Computed properties of Al4As3P (Pm-3m)

This crystal was modelled from InAs (Fm-3m) by replacing In by Al, then replacing 25% of the As by P in an ordered pattern.

Method
The geometry is from PBEsol (VASP, 370 eV cutoff) under symmetry constraints. Values from the machine-learned potential PET-OMat-S and PBE (GPAW) follow a separate relaxation.

Computing times, on virtual CPUs of a shared server
Method | k-points | One run
PBEsol (VASP) | 7×7×7 | not given
PBE (GPAW) | 7×7×7 | 46 s on 2 CPUs
PET-OMat-S | n/a | under 1 s on 1 CPU
One run is the wall time to compute the 8-atom cell from scratch, at fixed geometry with those k-points, plus any analysis of its bands, orbitals and charges, which differs between methods.

The density of states is a broadened average over interpolated bands, and can be 20% or more from the value at the Fermi level itself. PBEsol: This metal's phonons change too much with the k-mesh or smearing to give. The formation energy's elemental references include orthorhombic P.

Structure
data_Al4As3P
_symmetry_space_group_name_H-M 'Pm-3m'
_symmetry_Int_Tables_number 221
_cell_length_a 5.2
_cell_length_b 5.2
_cell_length_c 5.2
_cell_angle_alpha 90
_cell_angle_beta 90
_cell_angle_gamma 90
loop_
_atom_site_label
_atom_site_fract_x
_atom_site_fract_y
_atom_site_fract_z
P1 0 0 0
As1 0 0.5 0.5
Al1 0.5 0.5 0.5
Al2 0 0 0.5

Properties
Property | PBEsol | PET-OMat-S | PBE
Formation energy (eV/atom) | −0.253 | −0.216 | −0.231
Volume per atom (Å³) | 17.58 | 18.05 | 18.13
Bulk modulus (GPa) | 93 | 85 | 86
Density of states within 0.4 eV of E_F (states/eV per atom) | 0.35 | n/a | 0.36
Shear modulus (GPa) | 32 | 43 | 35
Debye temperature from elasticity (K) | 351 | 406 | 368

It has no band gap in PBEsol.

Stability
At 0 K, PET-OMat-S finds it unstable, with imaginary vibration at the zone centre (down to 74i cm⁻¹). Its PBEsol energy of mixing from AlAs and AlP in the Fm-3m structure is +14 meV/atom.